Relaxed structures: AgCrSe2

Films of AgCrSe2 with (11-20) faces were cut to different thicknesses. Each has the bulk's composition, and bare surfaces. The in-plane lattice was held at the bulk's, and all atoms relaxed.

The (11-20) surface of AgCrSe2 (R3m), 3.8 Å film, spin-polarized, relaxed in PBE (GPAW):
8
Lattice="7.3528 0.0017 0 -1.9169 6.2112 0 0 0 14.8778" pbc="T T F"
Se 0.929 1.903 6.217
Se 4.534 4.313 6.432
Ag 2.095 4.048 7.347
Cr -0.901 3.129 7.37
Cr 0.058 0.023 7.508
Ag 3.053 0.942 7.531
Se 5.492 1.208 8.446
Se -0.029 5.008 8.661
